Relaxed structures: TlI

The outermost plane of Tl on both faces of a (110) film of TlI was replaced by K, Rb or In. The film has 10 atoms in its cell. They relaxed, at the in-plane lattice that an earlier step gave it.

A (110) film of TlI, about 15 Å thick, relaxed in PBEsol (VASP):
10
Lattice="4.1374 0 0 0 5.8511 0 0 0 24.8958" pbc="T T F"
I 2.069 0 6.62
Tl 0 2.926 6.76
Tl 0 0 9.454
I 2.069 2.926 9.508
I 2.069 0 12.448
Tl 0 2.926 12.448
Tl 0 0 15.442
I 2.069 2.926 15.388
Tl 0 2.926 18.136
I 2.069 0 18.276

A (110) film of TlI, about 15 Å thick, with K for the outermost Tl, relaxed in PBEsol (VASP):
10
Lattice="4.1374 0 0 0 5.8511 0 0 0 24.6581" pbc="T T F"
I 2.069 0 6.39
K 0 2.926 6.567
Tl 0 0 9.357
I 2.069 2.926 9.419
I 2.069 0 12.329
Tl 0 2.926 12.329
I 2.069 2.926 15.239
Tl 0 0 15.301
K 0 2.926 18.091
I 2.069 0 18.268

A (110) film of TlI, about 15 Å thick, with Rb for the outermost Tl, relaxed in PBEsol (VASP):
10
Lattice="4.1374 0 0 0 5.8511 0 0 0 24.6581" pbc="T T F"
I 2.069 0 6.347
Rb 0 2.926 6.441
Tl 0 0 9.361
I 2.069 2.926 9.433
I 2.069 0 12.329
Tl 0 2.926 12.329
I 2.069 2.926 15.225
Tl 0 0 15.298
Rb 0 2.926 18.217
I 2.069 0 18.311

A (110) film of TlI, about 15 Å thick, with In for the outermost Tl, relaxed in PBEsol (VASP):
10
Lattice="4.1374 0 0 0 5.8511 0 0 0 24.6581" pbc="T T F"
I 2.069 0 6.522
In 0 2.926 6.675
Tl 0 0 9.33
I 2.069 2.926 9.383
I 2.069 0 12.329
Tl 0 2.926 12.329
Tl 0 0 15.329
I 2.069 2.926 15.276
In 0 2.926 17.983
I 2.069 0 18.136
